Relaxed structures: TiSi

A uniaxial stress strained TiSi along [001]. Positive strain is tensile. The atoms and the rest of the lattice relaxed, so that the only stress is the imposed one.

TiSi (Cmmm), +0.5% uniaxial strain along [001], relaxed in PBE (VASP):
{"group": "Cmmm", "cell": {"a": 3.636, "b": 4.208, "c": 3.82}, "sites": [["Si", "2d", 0, 0, 0.5], ["Ti", "2b", 0, 0.5, 0]]}

TiSi (Cmmm), +1% uniaxial strain along [001], relaxed in PBE (VASP):
{"group": "Cmmm", "cell": {"a": 3.63, "b": 4.196, "c": 3.839}, "sites": [["Si", "2d", 0, 0, 0.5], ["Ti", "2b", 0, 0.5, 0]]}

TiSi (Cmmm), +1.5% uniaxial strain along [001], relaxed in PBE (VASP):
{"group": "Cmmm", "cell": {"a": 3.624, "b": 4.185, "c": 3.858}, "sites": [["Si", "2d", 0, 0, 0.5], ["Ti", "2b", 0, 0.5, 0]]}

TiSi (Cmmm), +1.5% uniaxial strain along [001], other dimensions held, relaxed in PBE (VASP):
{"group": "Cmmm", "cell": {"a": 3.642, "b": 4.219, "c": 3.858}, "sites": [["Si", "2d", 0, 0, 0.5], ["Ti", "2b", 0, 0.5, 0]]}
